Relaxed structures: YWN3

Films of YWN3 with (010) faces were cut to different thicknesses. Each has the bulk's composition, and bare surfaces. Indices refer to the conventional cell of the ordered crystal (Ama2). The in-plane lattice was held at the bulk's, and all atoms relaxed.

The (010) surface of YWN3 (Ama2), 7.2 Å film, relaxed in HSE06:
10
Lattice="5.4216 0 0 0 3.7367 0 0 0 18.7129" pbc="T T F"
N 1.304 0.934 6.577
Y 2.606 2.802 7.112
N 3.941 0.934 7.577
W 0.261 0.934 8.043
N 0.781 2.802 8.564
N 0.781 0.934 10.149
W 0.261 2.802 10.67
N 3.941 2.802 11.136
Y 2.606 0.934 11.601
N 1.304 2.802 12.136

The (010) surface of YWN3 (Ama2), 7.2 Å film, relaxed in PBEsol:
10
Lattice="5.3949 0 0 0 3.7283 0 0 0 18.7129" pbc="T T F"
N 1.296 0.932 6.561
Y 2.593 2.796 7.109
N 3.902 0.932 7.586
W 0.262 0.932 8.048
N 0.795 2.796 8.562
N 0.795 0.932 10.151
W 0.262 2.796 10.665
N 3.902 2.796 11.127
Y 2.593 0.932 11.603
N 1.296 2.796 12.151

The (010) surface of YWN3 (Ama2), 7.2 Å film, relaxed in r2SCAN:
10
Lattice="5.427 0 0 0 3.7454 0 0 0 18.7129" pbc="T T F"
N 1.299 0.936 6.558
Y 2.612 2.809 7.099
N 3.939 0.936 7.584
W 0.264 0.936 8.04
N 0.788 2.809 8.557
N 0.788 0.936 10.156
W 0.264 2.809 10.673
N 3.939 2.809 11.129
Y 2.612 0.936 11.613
N 1.299 2.809 12.154

The (010) surface of YWN3 (Ama2), 14.5 Å film, relaxed in HSE06:
20
Lattice="5.4216 0 0 0 3.7367 0 0 0 25.9519" pbc="T T F"
N 1.321 0.934 6.574
Y 2.619 2.802 7.109
N 3.957 0.934 7.529
W 0.264 0.934 8.028
N 0.775 2.802 8.556
N 0.748 0.934 10.147
W 0.255 2.802 10.627
N 3.931 2.802 11.019
Y 2.696 0.934 11.812
N 1.22 2.802 12.202
N 3.931 0.934 13.75
Y 5.407 2.802 14.14
N 1.221 0.934 14.933
W 2.966 0.934 15.325
N 3.458 2.802 15.805
N 3.486 0.934 17.396
W 2.974 2.802 17.923
N 1.246 2.802 18.423
Y 5.33 0.934 18.843
N 4.032 2.802 19.378

The (010) surface of YWN3 (Ama2), 14.5 Å film, relaxed in PBEsol:
20
Lattice="5.3949 0 0 0 3.7283 0 0 0 25.9519" pbc="T T F"
N 1.313 0.932 6.57
Y 2.606 2.796 7.117
N 3.918 0.932 7.55
W 0.265 0.932 8.046
N 0.792 2.796 8.565
N 0.758 0.932 10.16
W 0.256 2.796 10.633
N 3.888 2.796 11.015
Y 2.683 0.932 11.813
N 1.219 2.796 12.22
N 3.917 0.932 13.732
Y 5.381 2.796 14.139
N 1.191 0.932 14.937
W 2.954 0.932 15.319
N 3.455 2.796 15.792
N 3.49 0.932 17.386
W 2.962 2.796 17.906
N 1.221 2.796 18.402
Y 5.303 0.932 18.835
N 4.01 2.796 19.382

The (010) surface of YWN3 (Ama2), 14.5 Å film, relaxed in r2SCAN:
20
Lattice="5.427 0 0 0 3.7454 0 0 0 25.9519" pbc="T T F"
N 1.318 0.936 6.547
Y 2.626 2.809 7.089
N 3.956 0.936 7.527
W 0.268 0.936 8.017
N 0.784 2.809 8.54
N 0.752 0.936 10.146
W 0.256 2.809 10.62
N 3.925 2.809 10.998
Y 2.702 0.936 11.802
N 1.217 2.809 12.207
N 3.931 0.936 13.745
Y 5.415 2.809 14.15
N 1.211 0.936 14.954
W 2.97 0.936 15.332
N 3.465 2.809 15.806
N 3.498 0.936 17.412
W 2.981 2.809 17.935
N 1.243 2.809 18.425
Y 5.34 0.936 18.863
N 4.031 2.809 19.405

The (010) surface of YWN3 (Ama2), 21.7 Å film, relaxed in HSE06:
30
Lattice="5.4216 0 0 0 3.7367 0 0 0 33.1909" pbc="T T F"
N 1.318 0.934 6.563
Y 2.617 2.802 7.097
N 3.955 0.934 7.519
W 0.261 0.934 8.017
N 0.773 2.802 8.544
N 0.748 0.934 10.136
W 0.258 2.802 10.616
N 3.936 2.802 11.018
Y 2.696 0.934 11.813
N 1.227 2.802 12.189
N 3.946 0.934 13.744
Y 5.417 2.802 14.122
N 1.237 0.934 14.883
W 2.97 0.934 15.311
N 3.453 2.802 15.797
N 3.453 0.934 17.394
W 2.97 2.802 17.88
N 1.237 2.802 18.308
Y 5.417 0.934 19.069
N 3.946 2.802 19.447
N 1.227 0.934 21.002
Y 2.696 2.802 21.378
N 3.936 0.934 22.173
W 0.258 0.934 22.575
N 0.748 2.802 23.055
N 0.773 0.934 24.647
W 0.261 2.802 25.174
N 3.955 2.802 25.672
Y 2.617 0.934 26.094
N 1.318 2.802 26.628

The (010) surface of YWN3 (Ama2), 21.7 Å film, relaxed in PBEsol:
30
Lattice="5.3949 0 0 0 3.7283 0 0 0 33.1909" pbc="T T F"
N 1.307 0.932 6.57
Y 2.601 2.796 7.117
N 3.913 0.932 7.552
W 0.26 0.932 8.047
N 0.787 2.796 8.565
N 0.759 0.932 10.16
W 0.259 2.796 10.634
N 3.893 2.796 11.027
Y 2.684 0.932 11.825
N 1.226 2.796 12.218
N 3.934 0.932 13.737
Y 5.391 2.796 14.133
N 1.21 0.932 14.897
W 2.96 0.932 15.316
N 3.456 2.796 15.796
N 3.456 0.932 17.395
W 2.96 2.796 17.875
N 1.21 2.796 18.294
Y 5.391 0.932 19.058
N 3.934 2.796 19.454
N 1.226 0.932 20.973
Y 2.684 2.796 21.366
N 3.893 0.932 22.164
W 0.259 0.932 22.557
N 0.759 2.796 23.031
N 0.787 0.932 24.626
W 0.26 2.796 25.144
N 3.913 2.796 25.639
Y 2.601 0.932 26.074
N 1.307 2.796 26.621

The (010) surface of YWN3 (Ama2), 21.7 Å film, relaxed in r2SCAN:
30
Lattice="5.427 0 0 0 3.7454 0 0 0 33.1909" pbc="T T F"
N 1.315 0.936 6.528
Y 2.623 2.809 7.069
N 3.953 0.936 7.509
W 0.265 0.936 7.998
N 0.781 2.809 8.521
N 0.753 0.936 10.126
W 0.259 2.809 10.601
N 3.93 2.809 10.988
Y 2.703 0.936 11.793
N 1.224 2.809 12.185
N 3.947 0.936 13.731
Y 5.426 2.809 14.125
N 1.229 0.936 14.897
W 2.974 0.936 15.31
N 3.463 2.809 15.79
N 3.463 0.936 17.401
W 2.974 2.809 17.881
N 1.229 2.809 18.294
Y 5.426 0.936 19.066
N 3.947 2.809 19.46
N 1.224 0.936 21.006
Y 2.703 2.809 21.398
N 3.93 0.936 22.203
W 0.259 0.936 22.59
N 0.753 2.809 23.065
N 0.781 0.936 24.67
W 0.265 2.809 25.193
N 3.953 2.809 25.682
Y 2.623 0.936 26.122
N 1.315 2.809 26.663
